Computed properties of Nb4AsP3 (Cc)

This crystal was derived from Nb4AsP3 (C2; itself made from NbP by substitution) by rearranging the P and As atoms into a pattern of space group Cc.

How was it computed?
The geometry is from PBE (GPAW, 450 eV cutoff) under symmetry constraints. Values from the machine-learned potential PET-MAD-S 1.6 follow a separate relaxation.

Computing times, on virtual CPUs of a shared server
Method | k-points | One run
PBE (GPAW) | 6×5×5 | 7.7 min on 8 CPUs
PET-MAD-S 1.6 | n/a | under 1 s on 1 CPU
One run is the wall time to compute the 16-atom cell from scratch, at fixed geometry with those k-points, plus any analysis of its bands, orbitals and charges, which differs between methods.

The formation energy's elemental references include orthorhombic P.

Where are the atoms?
The crystal is monoclinic (Cc). Its primitive cell in fractional coordinates:
a, b, c = 6.226, 6.753, 6.753 Å; α, β, γ = 90°, 74.25°, 105.75°
P 0.6619 0.663 0.5838
P 0.6708 0.164 0.0828
P 0.6706 0.1658 0.5816
P 0.1619 0.7891 0.7099
P 0.1708 0.2901 0.2089
P 0.1706 0.7914 0.2071
As 0.6652 0.6662 0.0839
As 0.1652 0.2891 0.7067
Nb 0.4984 0.8775 0.3802
Nb 0.506 0.369 0.8738
Nb 0.9997 0.5029 0.495
Nb 0.0056 0 0.004
Nb 0.5056 0.3689 0.373
Nb 0.4997 0.878 0.8701
Nb 0.9984 0.9928 0.4954
Nb 0.006 0.4991 0.004

What does the calculation predict?
Formation energy (eV/atom): PBE gives −0.951, PET-MAD-S 1.6 gives −1.023
Volume per atom (Å³): PBE gives 16.39, PET-MAD-S 1.6 gives 16.38
Bulk modulus (GPa): PET-MAD-S 1.6 gives 167

It has no band gap in PBE.

What is known of its stability?
At 0 K, PET-MAD-S 1.6 finds no imaginary vibration at the zone centre. In PBE another ordering, of space group Cc, lies 4 meV/atom lower.